Relaxed structures: Ti2MoCu

Superlattices of Ti2MoCu and Nb2MoCu were built with (100) interfaces. Each has n planes of Ti and then n of Nb, and n was varied. Each stands free: its atoms and lattice relaxed, so the two kinds of layer share one in-plane lattice. The two pure crystals are given unstrained, in the same structure.

Ti2MoCu (P4/mmm), relaxed in PBEsol (VASP):
{"group": "P4/mmm", "cell": {"a": 3.155, "c": 5.913}, "sites": [["Cu", "1d", 0.5, 0.5, 0.5], ["Mo", "1c", 0.5, 0.5, 0], ["Ti", "2g", 0, 0, 0.2446]]}

Ti2MoCu (P4/mmm), relaxed in BEEF-vdW (VASP):
{"group": "P4/mmm", "cell": {"a": 3.202, "c": 6.023}, "sites": [["Cu", "1d", 0.5, 0.5, 0.5], ["Mo", "1c", 0.5, 0.5, 0], ["Ti", "2g", 0, 0, 0.2427]]}

TiNbMoCu (Pmmm), 1 + 1 superlattice, relaxed in PBEsol (VASP):
{"group": "Pmmm", "cell": {"a": 3.206, "b": 5.879, "c": 6.403}, "sites": [["Cu", "2t", 0.5, 0.5, 0.2688], ["Mo", "2s", 0.5, 0, 0.2514], ["Nb", "2m", 0, 0.254, 0], ["Ti", "2n", 0, 0.2438, 0.5]]}

TiNbMoCu (Pmmm), 1 + 1 superlattice, relaxed in BEEF-vdW (VASP):
{"group": "Pmmm", "cell": {"a": 3.248, "b": 5.988, "c": 6.491}, "sites": [["Cu", "2t", 0.5, 0.5, 0.2676], ["Mo", "2s", 0.5, 0, 0.2511], ["Nb", "2m", 0, 0.2523, 0], ["Ti", "2n", 0, 0.2425, 0.5]]}

TiNbMoCu (Pmmm), 2 + 2 superlattice, relaxed in r2SCAN (VASP):
{"group": "Pmmm", "cell": {"a": 3.234, "b": 5.966, "c": 12.859}, "sites": [["Cu", "1f", 0.5, 0.5, 0], ["Cu", "1h", 0.5, 0.5, 0.5], ["Cu", "2t", 0.5, 0.5, 0.2589], ["Mo", "1b", 0.5, 0, 0], ["Mo", "1d", 0.5, 0, 0.5], ["Mo", "2s", 0.5, 0, 0.2523], ["Nb", "4u", 0, 0.2522, 0.1281], ["Ti", "4u", 0, 0.2443, 0.3782]]}

TiNbMoCu (Pmmm), 2 + 2 superlattice, relaxed in PBEsol (VASP):
{"group": "Pmmm", "cell": {"a": 3.211, "b": 5.902, "c": 12.766}, "sites": [["Cu", "1f", 0.5, 0.5, 0], ["Cu", "1h", 0.5, 0.5, 0.5], ["Cu", "2t", 0.5, 0.5, 0.2595], ["Mo", "1b", 0.5, 0, 0], ["Mo", "1d", 0.5, 0, 0.5], ["Mo", "2s", 0.5, 0, 0.2532], ["Nb", "4u", 0, 0.2529, 0.1283], ["Ti", "4u", 0, 0.2441, 0.3782]]}

TiNbMoCu (Pmmm), 2 + 2 superlattice, relaxed in BEEF-vdW (VASP):
{"group": "Pmmm", "cell": {"a": 3.252, "b": 6.016, "c": 12.934}, "sites": [["Cu", "1f", 0.5, 0.5, 0], ["Cu", "1h", 0.5, 0.5, 0.5], ["Cu", "2t", 0.5, 0.5, 0.2591], ["Mo", "1b", 0.5, 0, 0], ["Mo", "1d", 0.5, 0, 0.5], ["Mo", "2s", 0.5, 0, 0.2528], ["Nb", "4u", 0, 0.2513, 0.1281], ["Ti", "4u", 0, 0.2424, 0.378]]}

Nb2MoCu (P4/mmm), relaxed in r2SCAN (VASP):
{"group": "P4/mmm", "cell": {"a": 3.256, "c": 5.989}, "sites": [["Cu", "1d", 0.5, 0.5, 0.5], ["Mo", "1c", 0.5, 0.5, 0], ["Nb", "2g", 0, 0, 0.2522]]}

Nb2MoCu (P4/mmm), relaxed in PBEsol (VASP):
{"group": "P4/mmm", "cell": {"a": 3.235, "c": 5.928}, "sites": [["Cu", "1d", 0.5, 0.5, 0.5], ["Mo", "1c", 0.5, 0.5, 0], ["Nb", "2g", 0, 0, 0.2527]]}

Nb2MoCu (P4/mmm), relaxed in BEEF-vdW (VASP):
{"group": "P4/mmm", "cell": {"a": 3.274, "c": 6.046}, "sites": [["Cu", "1d", 0.5, 0.5, 0.5], ["Mo", "1c", 0.5, 0.5, 0], ["Nb", "2g", 0, 0, 0.2512]]}
